Crystal record: Rh3Ge2Se2 (R-3m)

This crystal was modelled from Rh3Pb2Se2 (R-3m) by replacing Pb by Ge.

How was it computed?
r2SCAN: meta-GGA DFT (VASP), gave the structure
SevenNet-l3i5: machine-learned potential, relaxed for itself

Computing times, on virtual CPUs of a shared server
Method | k-points | One run
r2SCAN (VASP) | 9×9×9 | not given
r2SCAN (GPAW) | 9×9×9 | 3.1 min on 6 CPUs
SCAN (GPAW) | 9×9×9 | 14 min on 2 CPUs
SevenNet-l3i5 | n/a | under 1 s on 1 CPU
One run is the wall time to compute the 7-atom cell from scratch, at fixed geometry with those k-points, plus any analysis of its bands, orbitals and charges, which differs between methods.

A machine-learned potential finds that this structure, once disturbed, distorts and gains at least 29 meV per atom. The density of states is a broadened average over interpolated bands, and can be 20% or more from the value at the Fermi level itself.

Where are the atoms?
The crystal is trigonal, R-3m (No. 166, hexagonal axes), with a = 5.572 Å, c = 13.316 Å. Its sites are Se 6c (0, 0, 0.2003); Rh 9e (0, 1/2, 0); Ge 3a (0, 0, 0), 3b (0, 0, 1/2).

What is known of its stability?
At 0 K, r2SCAN finds it unstable, with imaginary vibration at the zone centre (down to 83i cm⁻¹).

What does the calculation predict?
Property | r2SCAN | SevenNet-l3i5
Formation energy (eV/atom) | −0.253 | −0.276
Volume per atom (Å³) | 17.05 | 17.00
Bulk modulus (GPa) | 119 | 76
Density of states at E_F (states/eV per atom) | 0.37 | n/a
Shear modulus (GPa) | 58 | 30
Debye temperature from elasticity (K) | 337 | 243
Highest phonon at Γ (cm⁻¹) | 310 | 278

It has no band gap in r2SCAN, and the states at the Fermi level are mainly Rh d.